Relaxed structures: MgPtTe

One point defect at a time was put into MgPtTe: Mg vacancy; Mg-on-Pt antisite. The perfect cell has 24 atoms. Its lattice was held, and the atoms relaxed.

A neutral Mg vacancy in MgPtTe (F-43m), 24-atom cell, relaxed in r2SCAN (VASP):
{"group": "F-43m", "cell": {"a": 12.699}, "sites": [["Mg", "4b", 0, 0, 0.5], ["Mg", "24g", 0.0012, 0.25, 0.75], ["Pt", "16e", 0.1237, 0.1237, 0.6237], ["Pt", "16e", 0.1303, 0.1303, 0.1303], ["Te", "4c", 0.25, 0.25, 0.25], ["Te", "4d", 0.25, 0.25, 0.75], ["Te", "24f", 0, 0, 0.2453]]}

A neutral Mg vacancy in MgPtTe (F-43m), 24-atom cell, relaxed in PBEsol (Quantum ESPRESSO):
{"group": "F-43m", "cell": {"a": 12.678}, "sites": [["Mg", "4b", 0, 0, 0.5], ["Mg", "24g", 0.0012, 0.25, 0.75], ["Pt", "16e", 0.1237, 0.1237, 0.6237], ["Pt", "16e", 0.1291, 0.1291, 0.1291], ["Te", "4c", 0.25, 0.25, 0.25], ["Te", "4d", 0.25, 0.25, 0.75], ["Te", "24f", 0, 0, 0.245]]}

A neutral Mg-on-Pt antisite in MgPtTe (F-43m), 24-atom cell, relaxed in r2SCAN (VASP):
{"group": "F-43m", "cell": {"a": 12.699}, "sites": [["Mg", "4d", 0.25, 0.25, 0.75], ["Mg", "16e", 0.1113, 0.1113, 0.6113], ["Mg", "16e", 0.1245, 0.1245, 0.1245], ["Pt", "4c", 0.25, 0.25, 0.25], ["Pt", "24f", 0, 0, 0.2507], ["Te", "16e", 0.1258, 0.1258, 0.8742], ["Te", "16e", 0.1274, 0.1274, 0.3726]]}

A neutral Mg-on-Pt antisite in MgPtTe (F-43m), 24-atom cell, relaxed in PBEsol (Quantum ESPRESSO):
{"group": "F-43m", "cell": {"a": 12.678}, "sites": [["Mg", "4d", 0.25, 0.25, 0.75], ["Mg", "16e", 0.1122, 0.1122, 0.6122], ["Mg", "16e", 0.1246, 0.1246, 0.1246], ["Pt", "4c", 0.25, 0.25, 0.25], ["Pt", "24f", 0, 0, 0.2502], ["Te", "16e", 0.1255, 0.1255, 0.8745], ["Te", "16e", 0.1272, 0.1272, 0.3728]]}
